Relaxed structures: InN

Shear strain was applied to InN between [1-100] and [0001]. The strain is the decrease of the right angle between them, in hundredths of a radian. Only the atoms relaxed in the strained cells.

InN (P63mc), relaxed in OFR2 (VASP):
{"group": "P6_3mc", "cell": {"a": 3.545, "c": 5.73}, "sites": [["In", "2b", "1/3", "2/3", 0.9982], ["N", "2b", "1/3", "2/3", 0.3768]]}

InN (P63mc), +1.5% shear strain between [1-100] and [0001], relaxed in r2SCAN (VASP):
{"group": "Cm", "cell": {"a": 6.151, "b": 3.551, "c": 5.728, "beta": 90.86}, "sites": [["In", "2a", 0.1674, 0.5, 0.9978], ["In", "2a", 0.334, 0, 0.4978], ["N", "2a", 0.166, 0.5, 0.3772], ["N", "2a", 0.3326, 0, 0.8772]]}

InN (P63mc), +1.5% shear strain between [1-100] and [0001], relaxed in PBEsol (Quantum ESPRESSO):
{"group": "Cm", "cell": {"a": 6.116, "b": 3.531, "c": 5.703, "beta": 90.86}, "sites": [["In", "2a", 0.1674, 0.5, 0.998], ["In", "2a", 0.334, 0, 0.498], ["N", "2a", 0.166, 0.5, 0.377], ["N", "2a", 0.3326, 0, 0.877]]}

InN (P63mc), +1.5% shear strain between [1-100] and [0001], relaxed in OFR2 (VASP):
{"group": "Cm", "cell": {"a": 6.14, "b": 3.545, "c": 5.73, "beta": 90.86}, "sites": [["In", "2a", 0.1674, 0.5, 0.9982], ["In", "2a", 0.334, 0, 0.4982], ["N", "2a", 0.166, 0.5, 0.3768], ["N", "2a", 0.3326, 0, 0.8768]]}

InN (P63mc), +1.5% shear strain between [1-100] and [0001], relaxed in r2SCAN+D3(BJ) (VASP):
{"group": "Cm", "cell": {"a": 6.134, "b": 3.541, "c": 5.71, "beta": 90.86}, "sites": [["In", "2a", 0.1674, 0.5, 0.9978], ["In", "2a", 0.334, 0, 0.4978], ["N", "2a", 0.166, 0.5, 0.3772], ["N", "2a", 0.3326, 0, 0.8772]]}

InN (P63mc), +3% shear strain between [1-100] and [0001], relaxed in r2SCAN (VASP):
{"group": "Cm", "cell": {"a": 6.152, "b": 3.551, "c": 5.729, "beta": 91.72}, "sites": [["In", "2a", 0.168, 0.5, 0.9979], ["In", "2a", 0.3347, 0, 0.4979], ["N", "2a", 0.1654, 0.5, 0.3771], ["N", "2a", 0.3319, 0, 0.8771]]}

InN (P63mc), +3% shear strain between [1-100] and [0001], relaxed in PBEsol (Quantum ESPRESSO):
{"group": "Cm", "cell": {"a": 6.116, "b": 3.531, "c": 5.704, "beta": 91.72}, "sites": [["In", "2a", 0.1681, 0.5, 0.9981], ["In", "2a", 0.3347, 0, 0.4981], ["N", "2a", 0.1653, 0.5, 0.3769], ["N", "2a", 0.3319, 0, 0.8769]]}

InN (P63mc), +3% shear strain between [1-100] and [0001], relaxed in OFR2 (VASP):
{"group": "Cm", "cell": {"a": 6.14, "b": 3.545, "c": 5.73, "beta": 91.72}, "sites": [["In", "2a", 0.1681, 0.5, 0.9983], ["In", "2a", 0.3347, 0, 0.4983], ["N", "2a", 0.1653, 0.5, 0.3767], ["N", "2a", 0.3319, 0, 0.8767]]}

InN (P63mc), +3% shear strain between [1-100] and [0001], relaxed in r2SCAN+D3(BJ) (VASP):
{"group": "Cm", "cell": {"a": 6.134, "b": 3.541, "c": 5.711, "beta": 91.72}, "sites": [["In", "2a", 0.1681, 0.5, 0.9978], ["In", "2a", 0.3347, 0, 0.4978], ["N", "2a", 0.1653, 0.5, 0.3772], ["N", "2a", 0.3319, 0, 0.8772]]}

InN (P63mc), +4.5% shear strain between [1-100] and [0001], relaxed in r2SCAN (VASP):
{"group": "Cm", "cell": {"a": 6.152, "b": 3.551, "c": 5.729, "beta": 92.58}, "sites": [["In", "2a", 0.1687, 0.5, 0.9979], ["In", "2a", 0.3354, 0, 0.4979], ["N", "2a", 0.1648, 0.5, 0.3771], ["N", "2a", 0.3311, 0, 0.8771]]}

InN (P63mc), +4.5% shear strain between [1-100] and [0001], relaxed in PBEsol (Quantum ESPRESSO):
{"group": "Cm", "cell": {"a": 6.117, "b": 3.531, "c": 5.704, "beta": 92.58}, "sites": [["In", "2a", 0.1688, 0.5, 0.9981], ["In", "2a", 0.3354, 0, 0.4981], ["N", "2a", 0.1647, 0.5, 0.3769], ["N", "2a", 0.3311, 0, 0.8769]]}

InN (P63mc), +4.5% shear strain between [1-100] and [0001], relaxed in OFR2 (VASP):
{"group": "Cm", "cell": {"a": 6.141, "b": 3.545, "c": 5.731, "beta": 92.58}, "sites": [["In", "2a", 0.1688, 0.5, 0.9983], ["In", "2a", 0.3354, 0, 0.4983], ["N", "2a", 0.1647, 0.5, 0.3767], ["N", "2a", 0.3311, 0, 0.8767]]}

InN (P63mc), +4.5% shear strain between [1-100] and [0001], relaxed in r2SCAN+D3(BJ) (VASP):
{"group": "Cm", "cell": {"a": 6.135, "b": 3.541, "c": 5.711, "beta": 92.58}, "sites": [["In", "2a", 0.1687, 0.5, 0.9979], ["In", "2a", 0.3355, 0, 0.4979], ["N", "2a", 0.1647, 0.5, 0.3772], ["N", "2a", 0.3311, 0, 0.8771]]}
